Crystal record: CsCrAsPTe7 (P1)

CsCrAsPTe7 was modelled from CsCrP2Te7 (C2; itself made from CsCrP2S7 by substitution) by replacing 50% of the P by As in an ordered pattern. The last PBE run on this cell left a force of 0.27 eV/Å, so it isn't at rest in the electronic state that this run found.

The geometry is from PBE (Quantum ESPRESSO, 40 Ry cutoff). Single-point runs followed with the hybrid HSEsol (VASP).

Computing times, on virtual CPUs of a shared server
Method | k-points | One run
PBE (Quantum ESPRESSO) | 3×3×3 | 12 min on 8 CPUs
SCAN (VASP) | 3×3×3 | not given
HSEsol (VASP) | 2×2×2 | not given
One run is the wall time to compute the 11-atom cell from scratch, at fixed geometry with those k-points, plus any analysis of its bands, orbitals and charges, which differs between methods.

Spin-orbit coupling is left out of the properties listed below, though the crystal holds Te. The formation energy's elemental references include orthorhombic P. The spins were started parallel, and another order may lie lower. A review of the runs doubts the band gap, spin moment per atom and formation energy from PBE (Quantum ESPRESSO), as the run may have ended in a false, metastable or unconverged electronic or spin state.

data_CsCrAsPTe7
_symmetry_space_group_name_H-M 'P1'
_symmetry_Int_Tables_number 1
_cell_length_a 7.428
_cell_length_b 7.82
_cell_length_c 7.858
_cell_angle_alpha 96.28
_cell_angle_beta 94.23
_cell_angle_gamma 92.96
loop_
_atom_site_label
_atom_site_fract_x
_atom_site_fract_y
_atom_site_fract_z
As1 0.6811 0.4296 0.9565
P1 0.0545 0.5762 0.3242
Cr1 0.5029 0.4806 0.5046
Te1 0.6406 0.2191 0.671
Te2 0.3385 0.762 0.3869
Te3 0.5242 0.6795 0.8086
Te4 0.1715 0.2953 0.4229
Te5 0.4617 0.2908 0.1983
Te6 0.8148 0.6755 0.5376
Te7 0.0327 0.5541 0.9989
Cs1 0.1279 0.0374 0.8401

Property | Method and value
Band gap (eV) | PBE gives 0.03, HSEsol gives 0.76
Formation energy (eV/atom) | PBE gives −0.058
Spin moment per atom (μB) | PBE gives 0.09, HSEsol gives 0.27
Volume per atom (Å³) | PBE gives 41.06

The PBE gap is so narrow that the bands may be crossed or inverted. In GPAW, PBE converged to another spin state. Local-orbital LDA in the program CP2K has no result, as its relaxation didn't settle in 14 steps. The machine-learned potential MACE-MPA-0 has no result, as it relaxes the crystal to another structure.